Relaxed structures: Hf3ZrO8

One point defect at a time was put into Hf3ZrO8: O vacancy (site 6 of 6); Hf vacancy (site 1 of 2); Zr-on-Hf antisite (site 1 of 2). The perfect cell has 24 atoms. Its lattice was held, and the atoms relaxed.

A neutral O vacancy (site 6 of 6) in Hf3ZrO8 (Pmm2), 24-atom cell, relaxed in PBE (VASP):
23
Lattice="-3.5978 0 -5.2413 3.5978 0 -5.2413 0 -7.1931 0" pbc="T T T"
Hf -0.007 0 -10.467
O -0.013 -5.412 -9.46
O -0.013 -1.781 -9.46
Hf -1.799 -5.374 -7.855
Hf -1.799 -1.819 -7.855
O 0.023 -5.325 -6.842
O 0.023 -1.868 -6.842
O -1.799 -3.597 -6.268
O -1.799 0 -6.277
O 1.799 0 -6.277
Zr 0.065 -3.597 -5.272
Zr 3.532 -3.597 -5.272
Hf 0.007 0 -5.226
O 0.013 -5.412 -4.218
O 0.013 -1.781 -4.218
O 1.799 -3.597 -3.693
O -1.799 0 -3.68
O 1.799 0 -3.62
O -1.799 -3.597 -3.491
Hf -1.799 -5.416 -2.632
Hf -1.799 -1.777 -2.632
O -0.023 -5.325 -1.601
O -0.023 -1.868 -1.601

A neutral Hf vacancy (site 1 of 2) in Hf3ZrO8 (Pmm2), 24-atom cell, spin-polarized, relaxed in PBE (VASP):
23
Lattice="-3.5978 0 -5.2413 3.5978 0 -5.2413 0 -7.1931 0" pbc="T T T"
Hf -0.051 -7.085 -10.396
O 0.134 -1.77 -9.472
O -0.21 -5.311 -9.414
Hf -1.799 -1.763 -7.821
Hf 1.799 -1.808 -7.818
O -0.022 -1.856 -6.866
O -0.231 -5.61 -6.656
O -1.799 -3.613 -6.438
O 1.799 -3.551 -6.358
O 1.799 -0.219 -6.187
O -1.799 -0.205 -6.099
Zr 0.01 -3.586 -5.313
Hf 0.051 -7.085 -5.155
O 0.21 -5.311 -4.173
O -0.134 -1.77 -4.231
O -1.799 -3.512 -3.861
O 1.799 -3.409 -3.774
O -1.799 -7.179 -3.679
O 1.799 -0.005 -3.593
Hf 1.799 -5.214 -2.757
O 0.022 -1.856 -1.625
O 0.231 -5.61 -1.415
Zr -0.01 -3.586 -0.071
